Relaxed structures: GaAl5N6

One point defect at a time was put into GaAl5N6: N vacancy (site 3 of 6); Ga-on-Al antisite (site 3 of 5); Ga interstitial. The perfect cell has 36 atoms. Its lattice was held, and the atoms relaxed.

A neutral N vacancy (site 3 of 6) in GaAl5N6 (Cm), 36-atom cell, spin-polarized, relaxed in PBE:
35
Lattice="7.4331 0 0 -1.4534 -4.7165 -5.5603 -1.4534 4.7165 -5.5603" pbc="T T T"
Al 0.15 0 -10.51
Al 3.175 0 -9.882
N 1.446 0 -9.091
Ga -1.851 -1.575 -8.636
Ga -1.851 1.575 -8.636
N 4.44 0 -8.429
Al 1.212 -1.57 -8.036
Al 1.212 1.57 -8.036
N -0.502 -1.572 -7.2
N -0.502 1.572 -7.2
Al 3.579 -3.155 -6.804
Al 3.579 3.155 -6.804
Al 3.553 0 -6.739
N 2.512 -1.591 -6.627
N 2.512 1.591 -6.627
Al -0.78 -3.141 -6.161
Al -0.78 3.141 -6.161
Al -0.766 0 -6.14
N 4.898 -3.161 -5.404
N 4.898 3.161 -5.404
Al 1.622 -1.576 -4.946
Al 1.622 1.576 -4.946
N 0.549 -3.144 -4.793
N 0.586 0 -4.797
N 0.549 3.144 -4.793
Al 4.629 -1.565 -4.384
Al 4.629 1.565 -4.384
N 2.91 -1.578 -3.531
N 2.91 1.578 -3.531
Ga -0.383 0 -3.094
N 5.889 -1.56 -2.938
N 5.889 1.56 -2.938
Al 2.67 0 -2.477
N 0.954 0 -1.641
N 3.967 0 -1.062

A neutral Ga-on-Al antisite (site 3 of 5) in GaAl5N6 (Cm), 36-atom cell, relaxed in PBE:
36
Lattice="7.4331 0 0 -1.4534 -4.7165 -5.5603 -1.4534 4.7165 -5.5603" pbc="T T T"
Al 0.15 0 -10.511
Al 3.177 0 -9.905
N 1.448 0 -9.094
Ga -1.85 -1.575 -8.65
Ga -1.85 1.575 -8.65
N 4.444 0 -8.477
Al 1.219 -1.575 -8.034
Al 1.219 1.575 -8.034
N -0.497 -1.613 -7.231
N -0.497 1.613 -7.231
Al 3.581 -3.144 -6.795
Al 3.571 0 -6.796
Al 3.581 3.144 -6.795
N 2.516 -1.574 -6.621
N 2.516 1.574 -6.621
Al -0.783 -3.151 -6.166
Ga -0.78 0 -6.161
Al -0.783 3.151 -6.166
N 4.9 -3.143 -5.398
N 4.852 0 -5.38
N 4.9 3.143 -5.398
Al 1.617 -1.579 -4.943
Al 1.617 1.579 -4.943
N 0.549 -3.143 -4.805
N 0.59 0 -4.756
N 0.549 3.143 -4.805
Al 4.628 -1.575 -4.339
Al 4.628 1.575 -4.339
N 2.907 -1.575 -3.53
N 2.907 1.575 -3.53
Ga -0.389 0 -3.068
N 5.896 -1.57 -2.919
N 5.896 1.57 -2.919
Al 2.667 0 -2.472
N 0.957 0 -1.633
N 3.974 0 -1.06

A neutral Ga interstitial in GaAl5N6 (Cm), 36-atom cell, spin-polarized, relaxed in PBE:
37
Lattice="7.4331 0 0 -1.4534 -4.7165 -5.5603 -1.4534 4.7165 -5.5603" pbc="T T T"
Al 0.195 0.06 -10.535
Al 3.073 -0.006 -10.03
Ga -2.06 1.572 -9.163
N 1.423 0.053 -9.113
N 4.28 -0.109 -8.668
Ga -1.867 -1.509 -8.63
Al 1.199 -1.569 -8.112
Al 1.2 1.572 -7.994
N -0.498 -1.536 -7.245
Ga 5.506 1.572 -6.984
Al 3.554 -3.144 -6.894
Al 3.539 0.01 -6.926
Al 3.539 3.135 -6.926
N 2.519 -1.564 -6.671
N -0.049 1.572 -6.564
N 2.552 1.572 -6.649
Al -0.82 -3.144 -6.359
Al -0.6 -0.182 -5.977
Al -0.6 3.327 -5.977
N 4.884 -3.144 -5.503
N 4.94 0.005 -5.486
N 4.94 3.139 -5.486
N 0.558 -3.144 -5.111
Al 1.486 1.572 -5.073
Al 1.649 -1.632 -4.975
N 0.66 -0.115 -4.653
N 0.66 3.259 -4.653
Al 4.527 -1.566 -4.47
Al 4.62 1.572 -4.347
N 2.876 -1.625 -3.553
N 2.892 1.572 -3.596
N 5.733 -1.463 -3.108
Ga -0.413 -0.064 -3.069
N 5.939 1.572 -2.971
Al 2.653 -0.004 -2.551
N 0.956 -0.037 -1.684
N 3.973 -0.008 -1.111
